Relaxed structures: Ba2CaAu

Biaxial strain was applied to Ba2CaAu in the (100) plane. Positive strain is tensile. Indices refer to the conventional cell of the ordered crystal (Pmmn). The atoms and the rest of the lattice relaxed, so that the only stress is the imposed one.

Ba2CaAu (Pmmn), relaxed in PBEsol (VASP):
{"group": "Pmmn", "origin": 2, "cell": {"a": 4.224, "b": 10.929, "c": 7.225}, "sites": [["Au", "2b", 0.25, 0.75, 0.9913], ["Ba", "4e", 0.25, 0.065, 0.2267], ["Ca", "2a", 0.25, 0.25, 0.7282]]}

Ba2CaAu (Pmmn), -0.8% biaxial strain in the (100) plane, relaxed in r2SCAN (VASP):
{"group": "Pmmn", "origin": 2, "cell": {"a": 4.285, "b": 11.23, "c": 7.387}, "sites": [["Au", "2b", 0.25, 0.75, 0.9946], ["Ba", "4e", 0.25, 0.0678, 0.2272], ["Ca", "2a", 0.25, 0.25, 0.7301]]}

Ba2CaAu (Pmmn), -0.8% biaxial strain in the (100) plane, relaxed in PBEsol (VASP):
{"group": "Pmmn", "origin": 2, "cell": {"a": 4.252, "b": 10.84, "c": 7.167}, "sites": [["Au", "2b", 0.25, 0.75, 0.9919], ["Ba", "4e", 0.25, 0.0641, 0.2272], ["Ca", "2a", 0.25, 0.25, 0.7276]]}

Ba2CaAu (Pmmn), -1.6% biaxial strain in the (100) plane, relaxed in r2SCAN (VASP):
{"group": "Pmmn", "origin": 2, "cell": {"a": 4.316, "b": 11.139, "c": 7.327}, "sites": [["Au", "2b", 0.25, 0.75, 0.9957], ["Ba", "4e", 0.25, 0.0668, 0.2275], ["Ca", "2a", 0.25, 0.25, 0.7292]]}

Ba2CaAu (Pmmn), -1.6% biaxial strain in the (100) plane, relaxed in PBEsol (VASP):
{"group": "Pmmn", "origin": 2, "cell": {"a": 4.281, "b": 10.753, "c": 7.109}, "sites": [["Au", "2b", 0.25, 0.75, 0.9923], ["Ba", "4e", 0.25, 0.0631, 0.2277], ["Ca", "2a", 0.25, 0.25, 0.7272]]}

Ba2CaAu (Pmmn), -2.4% biaxial strain in the (100) plane, relaxed in r2SCAN (VASP):
{"group": "Pmmn", "origin": 2, "cell": {"a": 4.347, "b": 11.048, "c": 7.267}, "sites": [["Au", "2b", 0.25, 0.75, 0.9965], ["Ba", "4e", 0.25, 0.0657, 0.2278], ["Ca", "2a", 0.25, 0.25, 0.7286]]}

Ba2CaAu (Pmmn), -2.4% biaxial strain in the (100) plane, relaxed in PBEsol (VASP):
{"group": "Pmmn", "origin": 2, "cell": {"a": 4.312, "b": 10.665, "c": 7.051}, "sites": [["Au", "2b", 0.25, 0.75, 0.9923], ["Ba", "4e", 0.25, 0.0621, 0.2282], ["Ca", "2a", 0.25, 0.25, 0.7271]]}

Ba2CaAu (Pmmn), -2.4% biaxial strain in the (100) plane, other dimensions held, relaxed in r2SCAN (VASP):
{"group": "Pmmn", "origin": 2, "cell": {"a": 4.256, "b": 11.048, "c": 7.267}, "sites": [["Au", "2b", 0.25, 0.75, 0.9974], ["Ba", "4e", 0.25, 0.0665, 0.2278], ["Ca", "2a", 0.25, 0.25, 0.7236]]}

Ba2CaAu (Pmmn), -2.4% biaxial strain in the (100) plane, other dimensions held, relaxed in PBEsol (VASP):
{"group": "Pmmn", "origin": 2, "cell": {"a": 4.225, "b": 10.665, "c": 7.051}, "sites": [["Au", "2b", 0.25, 0.75, 0.993], ["Ba", "4e", 0.25, 0.0627, 0.2285], ["Ca", "2a", 0.25, 0.25, 0.7222]]}
